Relaxed structures: Cs2AgInCl6

In Cs2AgInCl6, a fraction x of the Cl atoms was replaced by F. Every composition used one cell of 10 atoms with 6 of these sites, and the atoms and the lattice relaxed.

Cs2AgInCl4F2 (I4/mmm), unstable to distortion according to a learned potential, relaxed in PBEsol (VASP):
{"group": "I4/mmm", "cell": {"a": 7.307, "c": 9.403}, "sites": [["Ag", "2b", 0, 0, 0.5], ["Cl", "8h", 0.2473, 0.2473, 0], ["Cs", "4d", 0, 0.5, 0.25], ["F", "4e", 0, 0, 0.2193], ["In", "2a", 0, 0, 0]]}

Cs2AgInCl2F4 (I4/mmm), unstable to distortion according to a learned potential, relaxed in PBEsol (VASP):
{"group": "I4/mmm", "cell": {"a": 6.758, "c": 9.885}, "sites": [["Ag", "2b", 0, 0, 0.5], ["Cl", "4e", 0, 0, 0.2586], ["Cs", "4d", 0, 0.5, 0.25], ["F", "8h", 0.2174, 0.2174, 0], ["In", "2a", 0, 0, 0]]}

Cs2AgInClF5 (I4mm), relaxed in PBEsol (VASP):
{"group": "I4mm", "cell": {"a": 6.616, "c": 9.283}, "sites": [["Ag", "2a", 0, 0, 0.4786], ["Cl", "2a", 0, 0, 0.7387], ["Cs", "4b", 0, 0.5, 0.2528], ["F", "2a", 0, 0, 0.239], ["F", "8c", 0.223, 0.223, 0.0067], ["In", "2a", 0, 0, 0.0113]]}
